Relaxed structures: WPO5

In WPO5, one P atom in 4 was replaced by S, Se or Sb. All runs used one cell of 28 atoms, in which the atoms and the lattice relaxed.

WPO5 (C2/c), relaxed in r2SCAN+SOC (doubtful: it relaxed to a cell whose proportions differ from the given one's by over 8%):
{"group": "C2/c", "cell": {"a": 7.37, "b": 7.412, "c": 7.315, "beta": 119.22}, "sites": [["O", "4e", 0, 0.0609, 0.25], ["O", "8f", 0.0048, 0.2559, 0.5794], ["O", "8f", 0.1915, 0.4951, 0.85], ["P", "4e", 0, 0.3744, 0.75], ["W", "4a", 0, 0, 0]]}

S substituting for P in WPO5 (C2/c), 1 in 4, relaxed in r2SCAN:
28
Lattice="4.6127 5.3039 0.0247 2.9013 -2.7814 -6.4583 -3.1232 2.4581 -6.4859" pbc="T T T"
O 0.734 1.324 -12.185
O 3.456 4.689 -11.311
O 1.793 2.551 -10.462
W 3.325 3.759 -9.681
O 2.615 -0.271 -8.987
O 1.915 4.987 -9.007
O 0.131 -0.416 -8.944
P 1.38 -0.363 -8.068
O 3.103 2.783 -8.079
P 0.674 4.907 -8.109
O 1.289 0.885 -7.201
O 0.749 3.676 -7.184
O 6.082 3.705 -7.139
W 2.161 2.509 -6.477
O -1.708 1.266 -5.787
O 3.682 1.272 -5.689
O 3.099 4.074 -5.693
O 1.28 2.181 -4.851
S 3.723 0.057 -4.84
P 3.007 5.337 -4.842
O 2.509 -0.067 -3.997
O 4.266 5.425 -3.985
O 1.767 5.272 -3.927
W 1.069 1.271 -3.223
O 2.552 2.363 -2.496
O 0.92 0.307 -1.617
O 3.671 3.698 -0.753
W 4.589 5.263 0.006

S substituting for P in WPO5 (C2/c), 1 in 4, relaxed in PBEsol:
28
Lattice="4.6145 5.306 0.0144 2.9213 -2.7863 -6.4621 -3.1308 2.4773 -6.4898" pbc="T T T"
O 0.731 1.335 -12.187
O 3.475 4.697 -11.327
O 1.805 2.579 -10.48
W 3.332 3.768 -9.696
O 2.639 -0.275 -9.006
O 1.923 5 -9.032
O 0.139 -0.421 -8.948
P 1.402 -0.368 -8.076
O 3.105 2.8 -8.093
P 0.684 4.918 -8.118
O 1.308 0.895 -7.217
O 0.759 3.685 -7.182
O 6.103 3.704 -7.142
W 2.171 2.516 -6.484
O -1.714 1.285 -5.798
O 3.684 1.282 -5.708
O 3.097 4.081 -5.701
O 1.294 2.18 -4.858
P 3 5.356 -4.854
S 3.726 0.065 -4.847
O 2.51 -0.059 -3.991
O 4.271 5.44 -4
O 1.758 5.287 -3.929
W 1.074 1.272 -3.229
O 2.556 2.355 -2.494
O 0.914 0.315 -1.616
O 3.688 3.703 -0.763
W 4.593 5.269 -0.003

S substituting for P in WPO5 (C2/c), 1 in 4, relaxed in r2SCAN+SOC:
28
Lattice="4.6818 5.3833 0.0192 2.8602 -2.7428 -6.4513 -3.0794 2.4228 -6.4785" pbc="T T T"
O 0.789 1.264 -12.114
O 3.53 4.751 -11.303
O 1.917 2.569 -10.51
W 3.379 3.822 -9.67
O 1.908 5.012 -9.055
O 2.53 -0.252 -9.03
O 0.048 -0.391 -8.875
P 1.335 -0.302 -8.058
O 3.138 2.849 -8.077
P 0.705 4.971 -8.105
O 1.276 0.986 -7.251
O 1.456 -1.495 -7.102
O 0.816 3.785 -7.127
W 2.198 2.554 -6.468
O 2.985 6.548 -5.812
O 3.689 1.246 -5.741
O 3.185 4.059 -5.634
S 3.766 0.073 -4.837
O 1.321 2.2 -4.848
P 3.124 5.36 -4.841
O -0.266 0.099 -4.06
O 2.59 -0.009 -3.939
O 1.923 5.337 -3.876
W 1.083 1.289 -3.225
O 2.504 2.423 -2.44
O 0.913 0.325 -1.613
O 3.689 3.838 -0.816
W 4.656 5.342 -0.004

S substituting for P in WPO5 (C2/c), 1 in 4, relaxed in HSE06:
28
Lattice="4.6373 5.3322 0.0118 2.8901 -2.7572 -6.4699 -3.0976 2.4503 -6.4973" pbc="T T T"
O 0.768 1.308 -12.177
O 3.51 4.71 -11.343
O 1.857 2.569 -10.519
W 3.353 3.79 -9.7
O 1.9 5.006 -9.091
O 2.561 -0.27 -9.038
O 0.089 -0.389 -8.893
P 1.369 -0.336 -8.071
O 3.097 2.859 -8.122
P 0.7 4.941 -8.144
O 1.331 0.948 -7.242
O 0.795 3.755 -7.172
O 1.466 -1.529 -7.118
W 2.172 2.534 -6.48
O 2.917 6.528 -5.828
O 3.695 1.248 -5.736
O 3.117 4.041 -5.649
S 3.746 0.066 -4.854
O 1.338 2.16 -4.865
P 3.059 5.346 -4.862
O -0.282 0.14 -4.08
O 2.564 -0.044 -3.976
O 1.863 5.327 -3.901
W 1.075 1.29 -3.247
O 2.525 2.346 -2.482
O 0.873 0.336 -1.602
O 3.668 3.769 -0.831
W 4.616 5.293 -0.015

Sb substituting for P in WPO5 (C2/c), 1 in 4, relaxed in r2SCAN:
28
Lattice="5.0942 5.8575 0.0143 2.6194 -2.5452 -6.2644 -2.8512 2.2126 -6.2894" pbc="T T T"
Sb 1.554 2.039 -10.98
O 3.722 5.298 -10.975
O 3.208 2.877 -10.057
W 3.736 4.404 -9.266
O 2.265 -0.126 -8.993
O 1.949 5.135 -8.905
O -0.172 -0.01 -8.439
P 1.24 0.112 -7.856
O 3.563 3.589 -7.609
O 1.477 1.496 -7.289
O 1.404 -1.003 -6.777
O 1.188 4.172 -6.689
W 7.469 3.187 -6.39
W 2.587 2.825 -6.117
O 2.988 6.273 -5.963
O 3.747 1.504 -5.782
O -1.661 2.826 -5.633
O 3.46 4.15 -4.898
O 1.44 2.405 -4.704
P 3.616 5.657 -4.699
O -0.008 0.164 -4.508
O 2.647 0.25 -3.61
O 2.912 6.199 -3.44
W 1.176 1.218 -3.288
O 2.332 2.507 -2.114
O 0.547 0.152 -1.793
P 3.667 2.936 -1.543
O 3.589 4.353 -0.967

Sb substituting for P in WPO5 (C2/c), 1 in 4, relaxed in PBEsol:
28
Lattice="5.0483 5.8045 -0.0264 2.7724 -2.6323 -6.2368 -2.9588 2.3521 -6.263" pbc="T T T"
O 3.758 5.266 -10.963
Sb 1.392 2.226 -10.949
O 3.165 2.858 -10.023
W 3.747 4.385 -9.262
O 2.405 -0.184 -8.931
O 1.966 5.16 -8.909
O -0.065 -0.022 -8.354
P 0.811 5.17 -7.85
P 1.37 0.026 -7.8
O 3.545 3.57 -7.581
O 1.63 1.412 -7.191
O 1.534 -1.112 -6.736
O 1.157 4.18 -6.713
W 7.596 3.039 -6.396
W 2.566 2.843 -6.111
O 2.87 6.365 -5.985
O 3.854 1.693 -5.609
O -1.757 3.01 -5.631
O 3.339 4.218 -4.901
O 1.405 2.436 -4.699
P 3.477 5.731 -4.714
O -0.093 0.274 -4.496
O 2.475 0.117 -3.773
O 2.759 6.25 -3.45
W 1.155 1.235 -3.283
O 2.436 2.365 -2.202
O 0.563 0.172 -1.811
O 3.616 4.248 -1.042

Sb substituting for P in WPO5 (C2/c), 1 in 4, relaxed in r2SCAN+SOC:
28
Lattice="5.0821 5.8436 0.0152 2.628 -2.5531 -6.2694 -2.8602 2.22 -6.2945" pbc="T T T"
Sb 1.532 2.048 -10.988
O 3.725 5.273 -10.982
O 3.184 2.867 -10.031
W 3.725 4.4 -9.269
O 2.272 -0.129 -9.002
O 1.939 5.132 -8.906
O -0.166 -0.007 -8.444
P 1.249 0.106 -7.865
O 3.562 3.583 -7.597
O 1.492 1.488 -7.289
O 1.406 -1.012 -6.789
O 1.173 4.162 -6.692
W 7.459 3.167 -6.398
W 2.586 2.821 -6.123
O 2.972 6.267 -5.969
O 3.757 1.508 -5.77
O -1.673 2.848 -5.672
O 3.442 4.144 -4.898
O 1.44 2.396 -4.707
P 3.594 5.654 -4.702
O -0.014 0.171 -4.515
O 2.635 0.229 -3.629
O 2.894 6.191 -3.441
W 1.171 1.208 -3.287
O 2.333 2.482 -2.122
O 0.544 0.143 -1.813
P 3.665 2.917 -1.54
O 3.577 4.337 -0.968

Sb substituting for P in WPO5 (C2/c), 1 in 4, relaxed in HSE06:
28
Lattice="5.07 5.8298 0.035 2.6886 -2.6262 -6.3007 -2.9408 2.2697 -6.3265" pbc="T T T"
Sb 1.372 2.143 -11.037
O 3.712 5.227 -11.02
O 3.079 2.866 -10.067
W 3.707 4.343 -9.3
O 2.349 -0.221 -8.985
O 1.948 5.153 -8.931
O -0.102 -0.09 -8.525
P 1.285 0.013 -7.885
P 0.797 5.136 -7.879
O 3.555 3.574 -7.665
O 1.503 1.386 -7.298
O 1.423 -1.124 -6.827
O 1.17 4.119 -6.773
W 2.529 2.811 -6.142
O 2.947 6.354 -5.959
O 3.743 1.546 -5.781
O -1.791 2.973 -5.701
O 3.386 4.182 -4.966
O 1.435 2.376 -4.724
P 3.53 5.673 -4.708
O -0.085 0.194 -4.48
O 2.572 0.21 -3.65
O 2.769 6.161 -3.464
W 1.148 1.238 -3.302
O 2.411 2.458 -2.144
O 0.527 0.124 -1.777
O 3.644 4.258 -0.919
W 4.848 5.703 -0.109
